Relaxed structures: HfZrO4

The outermost plane of O on both faces of a (010) film of HfZrO4 was replaced by S or Se. The film has 24 atoms in its cell. They relaxed, at the in-plane lattice that an earlier step gave it.

A (010) film of HfZrO4, about 10 Å thick (on the ordered crystal's own axes), relaxed in PBE (GPAW):
24
Lattice="5.2949 0 0 -0.0178 5.105 0 0 0 22.5043" pbc="T T F"
O 3.563 2.135 6.565
O 4.391 4.688 6.57
Zr 3.001 3.713 7.561
Hf 4.953 1.168 7.655
O 1.301 2.444 8.417
O 1.291 5.007 8.433
O 3.938 2.543 9.045
O 3.957 5.097 9.058
Hf 2.384 1.207 9.877
Zr 0.234 3.762 9.89
O 0.659 1.86 10.855
O 1.965 4.417 10.851
O 3.306 1.86 11.649
O 4.612 4.417 11.653
Hf 5.032 1.207 12.627
Zr 2.882 3.762 12.614
O 1.31 5.097 13.446
O 1.29 2.543 13.459
O 3.948 2.444 14.088
O 3.939 5.007 14.072
Hf 2.305 1.168 14.849
Zr 0.353 3.713 14.943
O 0.916 2.135 15.939
O 1.744 4.688 15.934

A (010) film of HfZrO4, about 10 Å thick (on the ordered crystal's own axes), with S for the outermost O, relaxed in PBE (GPAW):
24
Lattice="5.2949 0 0 -0.0178 5.105 0 0 0 22.3657" pbc="T T F"
S 2.874 1.282 6.169
S 5.085 3.828 6.185
Zr 2.765 3.932 7.42
Hf 5.132 1.384 7.459
O 1.193 0.132 8.519
O 1.431 2.676 8.5
O 3.902 0.036 8.79
O 4.016 2.581 8.801
Hf 2.472 1.353 9.82
Zr 0.146 3.904 9.83
O 0.723 2.086 10.843
O 1.933 4.639 10.842
O 3.37 2.086 11.522
O 4.581 4.639 11.524
Hf 5.12 1.353 12.546
Zr 2.793 3.904 12.536
O 1.254 0.036 13.575
O 1.368 2.581 13.564
O 3.841 0.132 13.847
O 4.079 2.676 13.866
Hf 2.485 1.384 14.907
Zr 0.118 3.932 14.945
S 0.227 1.282 16.197
S 2.437 3.828 16.18

A (010) film of HfZrO4, about 10 Å thick (on the ordered crystal's own axes), with Se for the outermost O, relaxed in PBE (GPAW):
24
Lattice="5.2949 0 0 -0.0178 5.105 0 0 0 22.3657" pbc="T T F"
Se 2.742 1.334 6.005
Se 5.207 3.885 6.016
Hf 5.194 1.362 7.439
Zr 2.7 3.916 7.405
O 1.19 0.112 8.547
O 1.429 2.656 8.525
O 3.891 0.029 8.745
O 4.028 2.571 8.757
Hf 2.499 1.337 9.819
Zr 0.118 3.883 9.833
O 0.746 2.097 10.866
O 1.928 4.649 10.859
O 3.393 2.097 11.5
O 4.576 4.649 11.507
Hf 5.146 1.337 12.546
Zr 2.766 3.883 12.533
O 1.244 0.029 13.621
O 1.381 2.571 13.609
O 3.838 0.112 13.819
O 4.077 2.656 13.841
Hf 2.547 1.362 14.927
Zr 0.053 3.916 14.961
Se 0.094 1.334 16.361
Se 2.559 3.885 16.35
